Relaxed structures: Ga2Al2B3As7

Hydrostatic pressure was applied to Ga2Al2B3As7. The atoms and the lattice relaxed at each pressure.

Ga2Al2B3As7 (R3m), at 5 GPa, relaxed in r2SCAN (VASP):
{"group": "R3m", "cell": {"a": 3.677, "c": 64.32}, "sites": [["Al", "3a", 0, 0, 0.149], ["Al", "3a", 0, 0, 0.9933], ["As", "3a", 0, 0, 0.1118], ["As", "3a", 0, 0, 0.2474], ["As", "3a", 0, 0, 0.3933], ["As", "3a", 0, 0, 0.5391], ["As", "3a", 0, 0, 0.6748], ["As", "3a", 0, 0, 0.8307], ["As", "3a", 0, 0, 0.9556], ["B", "3a", 0, 0, 0.2792], ["B", "3a", 0, 0, 0.571], ["B", "3a", 0, 0, 0.8627], ["Ga", "3a", 0, 0, 0.4302], ["Ga", "3a", 0, 0, 0.7118]]}

Ga2Al2B3As7 (R3m), at 5 GPa, relaxed in PBEsol (Quantum ESPRESSO):
{"group": "R3m", "cell": {"a": 3.661, "c": 64.391}, "sites": [["Al", "3a", 0, 0, 0.1491], ["Al", "3a", 0, 0, 0.9929], ["As", "3a", 0, 0, 0.112], ["As", "3a", 0, 0, 0.2473], ["As", "3a", 0, 0, 0.3933], ["As", "3a", 0, 0, 0.5393], ["As", "3a", 0, 0, 0.6748], ["As", "3a", 0, 0, 0.8311], ["As", "3a", 0, 0, 0.9552], ["B", "3a", 0, 0, 0.279], ["B", "3a", 0, 0, 0.5711], ["B", "3a", 0, 0, 0.863], ["Ga", "3a", 0, 0, 0.4302], ["Ga", "3a", 0, 0, 0.7117]]}

Ga2Al2B3As7 (R3m), at 10 GPa, relaxed in r2SCAN (VASP):
{"group": "R3m", "cell": {"a": 3.62, "c": 63.634}, "sites": [["Al", "3a", 0, 0, 0.149], ["Al", "3a", 0, 0, 0.993], ["As", "3a", 0, 0, 0.112], ["As", "3a", 0, 0, 0.2473], ["As", "3a", 0, 0, 0.3933], ["As", "3a", 0, 0, 0.5392], ["As", "3a", 0, 0, 0.6749], ["As", "3a", 0, 0, 0.8309], ["As", "3a", 0, 0, 0.9555], ["B", "3a", 0, 0, 0.2792], ["B", "3a", 0, 0, 0.5711], ["B", "3a", 0, 0, 0.8629], ["Ga", "3a", 0, 0, 0.4301], ["Ga", "3a", 0, 0, 0.7117]]}

Ga2Al2B3As7 (R3m), at 10 GPa, relaxed in PBEsol (Quantum ESPRESSO):
{"group": "R3m", "cell": {"a": 3.602, "c": 63.726}, "sites": [["Al", "3a", 0, 0, 0.1491], ["Al", "3a", 0, 0, 0.9925], ["As", "3a", 0, 0, 0.1122], ["As", "3a", 0, 0, 0.2472], ["As", "3a", 0, 0, 0.3934], ["As", "3a", 0, 0, 0.5394], ["As", "3a", 0, 0, 0.6748], ["As", "3a", 0, 0, 0.8314], ["As", "3a", 0, 0, 0.9551], ["B", "3a", 0, 0, 0.279], ["B", "3a", 0, 0, 0.5712], ["B", "3a", 0, 0, 0.8633], ["Ga", "3a", 0, 0, 0.43], ["Ga", "3a", 0, 0, 0.7114]]}

Ga2Al2B3As7 (R3m), at 15 GPa, relaxed in r2SCAN (VASP):
{"group": "R3m", "cell": {"a": 3.571, "c": 63.066}, "sites": [["Al", "3a", 0, 0, 0.0072], ["Al", "3a", 0, 0, 0.8511], ["As", "3a", 0, 0, 0.0446], ["As", "3a", 0, 0, 0.1689], ["As", "3a", 0, 0, 0.3252], ["As", "3a", 0, 0, 0.4607], ["As", "3a", 0, 0, 0.6066], ["As", "3a", 0, 0, 0.7527], ["As", "3a", 0, 0, 0.8879], ["B", "3a", 0, 0, 0.1369], ["B", "3a", 0, 0, 0.4288], ["B", "3a", 0, 0, 0.7208], ["Ga", "3a", 0, 0, 0.2885], ["Ga", "3a", 0, 0, 0.57]]}

Ga2Al2B3As7 (R3m), at 15 GPa, relaxed in PBEsol (Quantum ESPRESSO):
{"group": "R3m", "cell": {"a": 3.548, "c": 63.244}, "sites": [["Al", "3a", 0, 0, 0.1491], ["Al", "3a", 0, 0, 0.9921], ["As", "3a", 0, 0, 0.1124], ["As", "3a", 0, 0, 0.2472], ["As", "3a", 0, 0, 0.3935], ["As", "3a", 0, 0, 0.5395], ["As", "3a", 0, 0, 0.6747], ["As", "3a", 0, 0, 0.8317], ["As", "3a", 0, 0, 0.9549], ["B", "3a", 0, 0, 0.279], ["B", "3a", 0, 0, 0.5713], ["B", "3a", 0, 0, 0.8636], ["Ga", "3a", 0, 0, 0.4299], ["Ga", "3a", 0, 0, 0.7111]]}
